Computed properties of Ga2Al4N3As3 (Cm)

The starting structure is that of AlN (P6_3mc), with 1/2 of the N replaced by As and 1/3 of the Al replaced by Ga in one ordered arrangement.

Structure relaxed by r2SCAN in the program VASP. Also run on that structure: TASK (VASP). Relaxed separately: PBEsol (VASP) and the machine-learned potential PET-OMAD-S.

Computing times, on virtual CPUs of a shared AMD EPYC server
Method | k-points | One run
r2SCAN (VASP) | 9×9×4 | 3.4 min on 8 CPUs
PBEsol (VASP) | 9×9×4 | 3.1 min on 4 CPUs
TASK (VASP) | 9×9×4 | 3 min on 6 CPUs
HSE06 (VASP) | 10×10×4 | 3 h on 16 CPUs
PET-OMAD-S | n/a | under 1 s on 1 CPU
One run is the wall time to compute the 12-atom cell from scratch, at fixed geometry with those k-points, plus any analysis of its bands, orbitals and charges, which differs between methods. HSE06 (VASP) takes its exact exchange from every second k-point along each axis.

TASK is a meta-GGA for band gaps, whose exchange depends strongly on the kinetic energy density, with LDA correlation. The density of states is a broadened average over interpolated bands, and can be 20% or more from the value at the Fermi level itself. A review of the runs doubts the volume per atom and bulk modulus from PET-OMAD-S, as this method may have relaxed the cell to another structure than the given one.

Band gap (eV): r2SCAN gives 0.00, PBEsol gives 0.00, TASK gives 0.22
Formation energy (eV/atom): r2SCAN gives −0.611, PBEsol gives −0.488, PET-OMAD-S gives −0.488
Volume per atom (Å³): r2SCAN gives 16.10, PBEsol gives 16.05, PET-OMAD-S gives 16.52
Bulk modulus (GPa): PET-OMAD-S gives 68
Density of states within 0.4 eV of E_F (states/eV per atom): r2SCAN gives 0.04, PBEsol gives 0.09

It has no band gap in r2SCAN, and the states at the Fermi level are mainly As p.

At 0 K, PET-OMAD-S finds no imaginary vibration in a supercell of 48 atoms.

The crystal is monoclinic, Cm (No. 8), with a = 13.378 Å, b = 3.552 Å, c = 8.436 Å, β = 105.4°. Its sites are N 2a (0.9520, 0, 0.755), 2a (0.6390, 0, 0.700), 2a (0.5915, 0, 0.040); Al 2a (0.3844, 0, 0.277), 2a (0.0646, 0, 0.648), 2a (0.4645, 0, 0.864), 2a (0.6963, 0, 0.928); Ga 2a (0.7742, 0, 0.614), 2a (0.1036, 0, 0.171); As 2a (0.2569, 0, 0.422), 2a (0.9966, 0, 0.354), 2a (0.3165, 0, 0.987).